Relaxed structures: MoWSe4

One point defect at a time was put into MoWSe4: Mo vacancy; W vacancy; H interstitial. The perfect cell has 24 atoms. Its lattice was held, and the atoms relaxed.

A neutral H interstitial in MoWSe4 (P-6m2), 24-atom cell, spin-polarized, relaxed in PBE+D3(BJ) (GPAW):
{"group": "P-6m2", "cell": {"a": 6.553, "c": 12.741}, "sites": [["H", "1c", "1/3", "2/3", 0], ["Mo", "1e", "2/3", "1/3", 0], ["Mo", "3j", 0.1626, 0.3252, 0], ["Se", "2g", 0, 0, 0.1356], ["Se", "2i", "2/3", "1/3", 0.3675], ["Se", "6n", 0.1667, 0.3334, 0.3676], ["Se", "6n", 0.5016, 0.0032, 0.1334], ["W", "1b", 0, 0, 0.5], ["W", "3k", 0.5002, 0.0003, 0.5]]}
